Relaxed structures: BiSb

Films of BiSb with (11-20) faces were cut to different thicknesses. Each has the bulk's composition, and bare surfaces. The in-plane lattice was held at the bulk's, and all atoms relaxed.

The (11-20) surface of BiSb (R3m), 4.4 Å film, relaxed in PBEsol (VASP):
4
Lattice="6.3707 0.0001 0 -0.1988 4.5702 0 0 0 15.217" pbc="T T F"
Sb 4.687 0.001 6.39
Bi 1.485 4.569 6.936
Bi 4.77 2.284 8.281
Sb 1.402 2.286 8.827

The (11-20) surface of BiSb (R3m), 6.7 Å film, relaxed in PBEsol (VASP):
6
Lattice="6.3707 0.0001 0 -0.1988 4.5702 0 0 0 17.4339" pbc="T T F"
Sb 4.587 0.073 6.608
Bi 1.631 4.499 6.64
Sb 1.381 2.22 8.717
Bi 4.698 2.347 8.717
Sb 4.587 0.073 10.826
Bi 1.631 4.499 10.794

The (11-20) surface of BiSb (R3m), 8.9 Å film, relaxed in PBEsol (VASP):
8
Lattice="6.3707 0.0001 0 -0.1988 4.5702 0 0 0 19.6509" pbc="T T F"
Sb 4.662 0.003 6.295
Bi 1.536 4.567 6.942
Bi 4.768 2.284 8.216
Sb 1.377 2.286 8.842
Sb 4.662 0.001 10.809
Bi 1.484 4.569 11.435
Bi 4.821 2.282 12.709
Sb 1.377 2.288 13.356

The (11-20) surface of BiSb (R3m), 11.1 Å film, relaxed in PBEsol (VASP):
10
Lattice="6.3707 0.0001 0 -0.1988 4.5702 0 0 0 21.8679" pbc="T T F"
Sb 4.623 0.069 6.623
Bi 1.58 4.504 6.682
Bi 4.737 2.344 8.642
Sb 1.389 2.229 8.679
Sb 4.608 0.068 10.934
Bi 1.592 4.493 10.934
Sb 1.389 2.229 13.189
Bi 4.737 2.344 13.226
Sb 4.623 0.069 15.245
Bi 1.58 4.504 15.186
